Relaxed structures: Hf2Zr2TiN5

One point defect at a time was put into Hf2Zr2TiN5: Hf vacancy (site 1 of 2); Zr-on-Hf antisite (site 1 of 2). The perfect cell has 50 atoms. Its lattice was held, and the atoms relaxed.

A neutral Hf vacancy (site 1 of 2) in Hf2Zr2TiN5 (I4mm), 50-atom cell, relaxed in r2SCAN:
{"group": "I4", "cell": {"a": 7.12, "c": 22.574}, "sites": [["Hf", "2a", 0, 0, 0.3965], ["Hf", "8c", 0.0957, 0.2947, 0.8978], ["Hf", "8c", 0.1171, 0.3046, 0.4991], ["N", "2a", 0, 0, 0.1049], ["N", "2a", 0, 0, 0.3028], ["N", "2a", 0, 0, 0.4978], ["N", "2a", 0, 0, 0.7024], ["N", "2a", 0, 0, 0.893], ["N", "8c", 0.099, 0.2993, 0.5986], ["N", "8c", 0.1002, 0.3, 0.2033], ["N", "8c", 0.1003, 0.2992, 0.3987], ["N", "8c", 0.1008, 0.301, 0.8014], ["N", "8c", 0.1029, 0.3151, 0.9977], ["Ti", "2a", 0, 0, 0.7975], ["Ti", "8c", 0.112, 0.3058, 0.3005], ["Zr", "2a", 0, 0, 0.2072], ["Zr", "2a", 0, 0, 0.5996], ["Zr", "8c", 0.0958, 0.2945, 0.099], ["Zr", "8c", 0.1016, 0.301, 0.7035]]}

A neutral Hf vacancy (site 1 of 2) in Hf2Zr2TiN5 (I4mm), 50-atom cell, relaxed in PBEsol:
{"group": "I4", "cell": {"a": 7.078, "c": 22.392}, "sites": [["Hf", "2a", 0, 0, 0.397], ["Hf", "8c", 0.0962, 0.2952, 0.898], ["Hf", "8c", 0.1159, 0.3041, 0.4991], ["N", "2a", 0, 0, 0.1042], ["N", "2a", 0, 0, 0.3025], ["N", "2a", 0, 0, 0.4982], ["N", "2a", 0, 0, 0.7026], ["N", "2a", 0, 0, 0.8931], ["N", "8c", 0.0994, 0.2997, 0.5988], ["N", "8c", 0.1001, 0.2999, 0.2034], ["N", "8c", 0.1001, 0.2995, 0.3983], ["N", "8c", 0.1004, 0.3003, 0.8012], ["N", "8c", 0.1022, 0.3133, 0.9981], ["Ti", "2a", 0, 0, 0.7976], ["Ti", "8c", 0.108, 0.3038, 0.3005], ["Zr", "2a", 0, 0, 0.2064], ["Zr", "2a", 0, 0, 0.5999], ["Zr", "8c", 0.0964, 0.2952, 0.0991], ["Zr", "8c", 0.1011, 0.3007, 0.7031]]}

A neutral Zr-on-Hf antisite (site 1 of 2) in Hf2Zr2TiN5 (I4mm), 50-atom cell, relaxed in r2SCAN:
{"group": "I4", "cell": {"a": 7.12, "c": 22.574}, "sites": [["Hf", "2a", 0, 0, 0.3954], ["Hf", "8c", 0.0995, 0.2997, 0.8955], ["Hf", "8c", 0.1027, 0.301, 0.5], ["N", "2a", 0, 0, 0.1029], ["N", "2a", 0, 0, 0.3013], ["N", "2a", 0, 0, 0.4973], ["N", "2a", 0, 0, 0.7029], ["N", "2a", 0, 0, 0.8969], ["N", "8c", 0.0995, 0.2996, 0.6003], ["N", "8c", 0.1001, 0.3001, 0.2029], ["N", "8c", 0.1001, 0.2997, 0.3984], ["N", "8c", 0.1003, 0.3005, 0.801], ["N", "8c", 0.102, 0.3057, 0.9969], ["Ti", "2a", 0, 0, 0.7993], ["Ti", "8c", 0.1027, 0.3016, 0.2997], ["Zr", "2a", 0, 0, 0.0007], ["Zr", "2a", 0, 0, 0.2049], ["Zr", "2a", 0, 0, 0.6005], ["Zr", "8c", 0.099, 0.2988, 0.1002], ["Zr", "8c", 0.1004, 0.3002, 0.7044]]}

A neutral Zr-on-Hf antisite (site 1 of 2) in Hf2Zr2TiN5 (I4mm), 50-atom cell, relaxed in PBEsol:
{"group": "I4", "cell": {"a": 7.078, "c": 22.392}, "sites": [["Hf", "2a", 0, 0, 0.396], ["Hf", "8c", 0.0997, 0.2997, 0.896], ["Hf", "8c", 0.1018, 0.3005, 0.4997], ["N", "2a", 0, 0, 0.1019], ["N", "2a", 0, 0, 0.301], ["N", "2a", 0, 0, 0.4978], ["N", "2a", 0, 0, 0.7033], ["N", "2a", 0, 0, 0.8966], ["N", "8c", 0.0999, 0.2999, 0.6001], ["N", "8c", 0.1, 0.3, 0.2033], ["N", "8c", 0.1001, 0.2998, 0.3979], ["N", "8c", 0.1002, 0.3003, 0.8008], ["N", "8c", 0.1013, 0.3043, 0.9977], ["Ti", "2a", 0, 0, 0.7995], ["Ti", "8c", 0.1015, 0.3009, 0.2998], ["Zr", "2a", 0, 0, 0.2041], ["Zr", "2a", 0, 0, 0.6007], ["Zr", "2a", 0, 0, 0], ["Zr", "8c", 0.0995, 0.2994, 0.1006], ["Zr", "8c", 0.1002, 0.3001, 0.7038]]}
